Relaxed structures: Ta2TiC3

In strained Ta2TiC3, one C atom in 12 (next to 6 Ta) was replaced by N, O or Ge. All runs used one cell of 24 atoms, in which the atoms and the lattice normal to the strained plane relaxed.

Ta2TiC3 (C2/m), under -0.75% of biaxial strain in the (11-20) plane ({110} on the underlying cubic axes), relaxed in PBE (VASP):
{"group": "C2/m", "cell": {"a": 5.399, "b": 3.154, "c": 7.603, "beta": 90.0}, "sites": [["C", "2c", 0, 0, 0.5], ["C", "4i", 0.1671, 0.5, 0.8373], ["Ta", "4i", 0.1665, 0.5, 0.3288], ["Ti", "2a", 0, 0, 0]]}

N substituting for C (next to 6 Ta) in Ta2TiC3 (C2/m), under -0.75% of biaxial strain in the (11-20) plane ({110} on the underlying cubic axes), 1 in 12, relaxed in PBE (VASP):
{"group": "C2/m", "cell": {"a": 10.799, "b": 6.303, "c": 9.325, "beta": 125.38}, "sites": [["C", "2c", 0, 0, 0.5], ["C", "4f", 0.25, 0.25, 0.5], ["C", "4i", 0.1648, 0.5, 0.1626], ["C", "4i", 0.1657, 0, 0.1634], ["C", "8j", 0.085, 0.2504, 0.8366], ["N", "2d", 0, 0.5, 0.5], ["Ta", "4i", 0.0813, 0, 0.3292], ["Ta", "4i", 0.0825, 0.5, 0.328], ["Ta", "8j", 0.1708, 0.2457, 0.6729], ["Ti", "4g", 0, 0.2519, 0], ["Ti", "4i", 0.2493, 0.5, 0.9992]]}

O substituting for C (next to 6 Ta) in Ta2TiC3 (C2/m), under -0.75% of biaxial strain in the (11-20) plane ({110} on the underlying cubic axes), 1 in 12, relaxed in PBE (VASP):
{"group": "C2/m", "cell": {"a": 10.799, "b": 6.326, "c": 9.325, "beta": 125.38}, "sites": [["C", "2c", 0, 0, 0.5], ["C", "4f", 0.25, 0.25, 0.5], ["C", "4i", 0.1628, 0.5, 0.1577], ["C", "4i", 0.167, 0, 0.1648], ["C", "8j", 0.0844, 0.2512, 0.8344], ["O", "2d", 0, 0.5, 0.5], ["Ta", "4i", 0.0811, 0, 0.3296], ["Ta", "4i", 0.0877, 0.5, 0.3259], ["Ta", "8j", 0.1762, 0.2378, 0.677], ["Ti", "4g", 0, 0.2519, 0], ["Ti", "4i", 0.2475, 0.5, 0.9965]]}

Ge substituting for C (next to 6 Ta) in Ta2TiC3 (C2/m), under -0.75% of biaxial strain in the (11-20) plane ({110} on the underlying cubic axes), 1 in 12, relaxed in PBE (VASP):
{"group": "C2/m", "cell": {"a": 10.799, "b": 6.495, "c": 9.325, "beta": 125.38}, "sites": [["C", "2c", 0, 0, 0.5], ["C", "4f", 0.25, 0.25, 0.5], ["C", "4i", 0.1593, 0.5, 0.1486], ["C", "4i", 0.1664, 0, 0.1646], ["C", "8j", 0.0839, 0.2476, 0.8374], ["Ge", "2d", 0, 0.5, 0.5], ["Ta", "4i", 0.0813, 0.5, 0.3089], ["Ta", "4i", 0.0842, 0, 0.3309], ["Ta", "8j", 0.1812, 0.232, 0.6886], ["Ti", "4g", 0, 0.2438, 0], ["Ti", "4i", 0.2475, 0, 0.0019]]}
